Computed properties of ZrCo6Sn4Si2 (P-6m2)

ZrCo6Sn4Si2 was built from ZrCo6Ge4Si2 (P-6m2; itself made from ZrCo6Ge6 by substitution) by replacing Ge by Sn.

We optimised the atoms and lattice with plane-wave PBEsol in VASP, keeping the symmetry. For comparison we relaxed it with the machine-learned potential PET-OMat-S.

Computing times, on virtual CPUs of a shared Intel Xeon server
Method | k-points | One run
PBEsol (VASP) | 7×7×4 | 2 min on 2 CPUs
PET-OMat-S | n/a | under 1 s on 1 CPU
One run is the wall time to compute the 13-atom cell from scratch, at fixed geometry with those k-points, plus any analysis of its bands, orbitals and charges, which differs between methods.

The properties listed below are for a state with no moment on Co. The density of states is a broadened average over interpolated bands, and can be 20% or more from the value at the Fermi level itself.

The crystal is hexagonal (P-6m2). Its primitive cell in extended XYZ format, in Å:
13
Lattice="2.5632 -4.4396 0 2.5632 4.4396 0 0 0 8.1562" pbc="T T T"
Si 2.563 -1.48 0
Si 2.563 1.48 4.078
Co 3.839 -2.216 6.157
Co 1.288 -2.216 1.999
Co 2.563 -0.007 1.999
Co 3.839 -2.216 1.999
Co 1.288 -2.216 6.157
Co 2.563 -0.007 6.157
Sn 2.563 -1.48 4.078
Sn 0 0 2.721
Sn 0 0 5.435
Sn 2.563 1.48 0
Zr 0 0 0

Method | Formation energy (eV/atom) | Volume per atom (Å³) | Density of states within 0.4 eV of E_F (states/eV per atom)
PBEsol | −0.281 | 14.28 | 0.85
PET-OMat-S | −0.196 | 14.84 | n/a

It has no band gap in PBEsol, and the states at the Fermi level are mainly Co d.

At 0 K, PET-OMat-S finds a vibration that is very soft or unstable.